TlScF4 (P4/mmm)

TlScF4 was built from TlAlF4 (P4/mmm) by replacing Al by Sc.

Method
We optimised the atoms and lattice with plane-wave PBEsol in Quantum ESPRESSO, keeping the symmetry. We then ran G0W0@LDA (ABINIT) on the result. For comparison we relaxed it with the machine-learned potential PET-MAD-S 1.6 and r2SCAN (GPAW).

Computing times, on virtual CPUs of a shared server
Method | k-points | One run
PBEsol (Quantum ESPRESSO) | 6×6×4 | 70 s on 1 CPU
r2SCAN (GPAW) | 6×6×4 | not given
PBE0 (VASP) | 3×3×2 | not given
G0W0@LDA (ABINIT) | 3×3×2 | not given
PET-MAD-S 1.6 | n/a | under 1 s on 1 CPU
One run is the wall time to compute the 6-atom cell from scratch, at fixed geometry with those k-points, plus any analysis of its bands, orbitals and charges, which differs between methods.

The G0W0@LDA k-mesh misses a band edge, which was reached by a step of 0.29 eV along the PBEsol bands. Spin-orbit coupling is left out of the properties listed below, though the crystal holds Tl.

Structure
The crystal is tetragonal (P4/mmm). Its primitive cell in extended XYZ format, in Å:
6
Lattice="0 3.993 0 0 0 3.993 6.6358 0 0" pbc="T T T"
F 4.653 0 0
F 1.982 0 0
F 0 1.997 0
F 0 0 1.997
Sc 0 0 0
Tl 3.318 1.997 1.997

Sc has 6 F at 1.98 to 2.00 Å; Tl has 8 F at 3.12 Å.

Stability
At 0 K, PBEsol finds it unstable against strain.

Properties
Property | Method and value
Band gap (eV) | PBEsol gives 4.42, G0W0@LDA gives 7.28, r2SCAN gives 4.87
Formation energy (eV/atom) | PBEsol gives −3.191, PET-MAD-S 1.6 gives −3.495, r2SCAN gives −3.446
Volume per atom (Å³) | PBEsol gives 17.63, PET-MAD-S 1.6 gives 17.81, r2SCAN gives 17.74
Harmonic-mean electron mass (m_e) | r2SCAN gives 0.637
Mean electronic permittivity | PBEsol gives 2.78
Highest TO phonon at Γ (cm⁻¹) | PBEsol gives 514, PET-MAD-S 1.6 gives 512

In PBEsol the gap is nearly direct; the valence edge is mainly F p and Tl s; the conduction edge is mainly Tl p.